Relaxed structures: TiPd3

Biaxial strain was applied to TiPd3 in the (001) plane. Positive strain is tensile. Indices refer to the conventional cell of the ordered crystal (Pmmn). On the hexagonal axes of the simpler crystal in which Ti and Pd aren't told apart, (001) is of the type {10-10}. The atoms and the rest of the lattice relaxed, so that the only stress is the imposed one.

TiPd3 (Pmmn), -1.5% biaxial strain in the (001) plane, relaxed in r2SCAN (VASP):
{"group": "Pmmn", "origin": 2, "cell": {"a": 4.367, "b": 5.451, "c": 4.931}, "sites": [["Pd", "2b", 0.25, 0.75, 0.1603], ["Pd", "4e", 0.25, 0.0004, 0.6674], ["Ti", "2a", 0.25, 0.25, 0.1613]]}

TiPd3 (Pmmn), -1.5% biaxial strain in the (001) plane, relaxed in PBEsol (GPAW):
{"group": "Pmmn", "origin": 2, "cell": {"a": 4.335, "b": 5.413, "c": 4.887}, "sites": [["Pd", "2b", 0.25, 0.75, 0.1619], ["Pd", "4e", 0.25, 0.0004, 0.6675], ["Ti", "2a", 0.25, 0.25, 0.1617]]}

TiPd3 (Pmmn), +1.5% biaxial strain in the (001) plane, relaxed in r2SCAN (VASP):
{"group": "Pmmn", "origin": 2, "cell": {"a": 4.5, "b": 5.617, "c": 4.783}, "sites": [["Pd", "2b", 0.25, 0.75, 0.1677], ["Pd", "4e", 0.25, 0.0016, 0.6715], ["Ti", "2a", 0.25, 0.25, 0.1623]]}

TiPd3 (Pmmn), +1.5% biaxial strain in the (001) plane, relaxed in PBEsol (GPAW):
{"group": "Pmmn", "origin": 2, "cell": {"a": 4.467, "b": 5.578, "c": 4.746}, "sites": [["Pd", "2b", 0.25, 0.75, 0.1689], ["Pd", "4e", 0.25, 0.0015, 0.6716], ["Ti", "2a", 0.25, 0.25, 0.1632]]}

TiPd3 (Pmmn), +3% biaxial strain in the (001) plane, relaxed in r2SCAN (VASP):
{"group": "Pmmn", "origin": 2, "cell": {"a": 4.567, "b": 5.7, "c": 4.717}, "sites": [["Pd", "2b", 0.25, 0.75, 0.1704], ["Pd", "4e", 0.25, 0.0027, 0.6734], ["Ti", "2a", 0.25, 0.25, 0.1634]]}

TiPd3 (Pmmn), +3% biaxial strain in the (001) plane, relaxed in PBEsol (GPAW):
{"group": "Pmmn", "origin": 2, "cell": {"a": 4.533, "b": 5.66, "c": 4.682}, "sites": [["Pd", "2b", 0.25, 0.75, 0.1716], ["Pd", "4e", 0.25, 0.0026, 0.6735], ["Ti", "2a", 0.25, 0.25, 0.1644]]}

TiPd3 (Pmmn), +3% biaxial strain in the (001) plane, other dimensions held, relaxed in r2SCAN (VASP):
{"group": "Pmmn", "origin": 2, "cell": {"a": 4.567, "b": 5.7, "c": 4.854}, "sites": [["Pd", "2b", 0.25, 0.75, 0.1671], ["Pd", "4e", 0.25, 0.0017, 0.6719], ["Ti", "2a", 0.25, 0.25, 0.1603]]}

TiPd3 (Pmmn), +3% biaxial strain in the (001) plane, other dimensions held, relaxed in PBEsol (GPAW):
{"group": "Pmmn", "origin": 2, "cell": {"a": 4.533, "b": 5.66, "c": 4.814}, "sites": [["Pd", "2b", 0.25, 0.75, 0.1688], ["Pd", "4e", 0.25, 0.0017, 0.6719], ["Ti", "2a", 0.25, 0.25, 0.1617]]}
